Monoclinic Pb2Hg2SeTe3 from first principles

This crystal was derived from Cd2Hg2SeTe3 (Pm; itself made from CdTe by substitution) by replacing Cd by Pb.

We optimised the atoms and lattice with plane-wave PBEsol in VASP, keeping the symmetry. We then ran SCAN (VASP) on the result. For comparison we relaxed it with the machine-learned potential SevenNet-0.

Computing times, on virtual CPUs of a shared server
Method | k-points | One run
PBEsol (VASP) | 5×8×5 | 3.3 min on 2 CPUs
SCAN (VASP) | 5×8×5 | 12 min on 2 CPUs
SevenNet-0 | n/a | under 1 s on 1 CPU
One run is the wall time to compute the 8-atom cell from scratch, at fixed geometry with those k-points, plus any analysis of its bands, orbitals and charges, which differs between methods.

An atom moved by 1.0 Å as the cell relaxed, so its bonds may not be those that it was built with. The cell's proportions changed by 42% as it relaxed. Spin-orbit coupling is left out of the properties listed below, though the crystal holds Hg, Pb and Te.

The crystal is monoclinic (Pm). Its primitive cell in POSCAR format:
Pb2Hg2SeTe3
1.0
7.6403 0 1.3336
0 4.483 0
-1.2878 0 7.4794
Se Pb Te Hg
1 2 3 2
Direct
0.7702 0.5 0.1554
0.609 0 0.4272
0.1004 0.5 0.4398
0.9338 0 0.6531
0.2703 0 0.1517
0.4406 0.5 0.6409
0.9245 0 0.0223
0.4511 0.5 0.0096

Property | PBEsol | SevenNet-0 | SCAN
Band gap (eV) | 0.16 | n/a | 0.28
Formation energy (eV/atom) | −0.222 | −0.274 | n/a
Volume per atom (Å³) | 32.99 | 35.26 | n/a
Bulk modulus (GPa) | n/a | 30 | n/a

At 0 K, SevenNet-0 finds no imaginary vibration in a supercell of 64 atoms.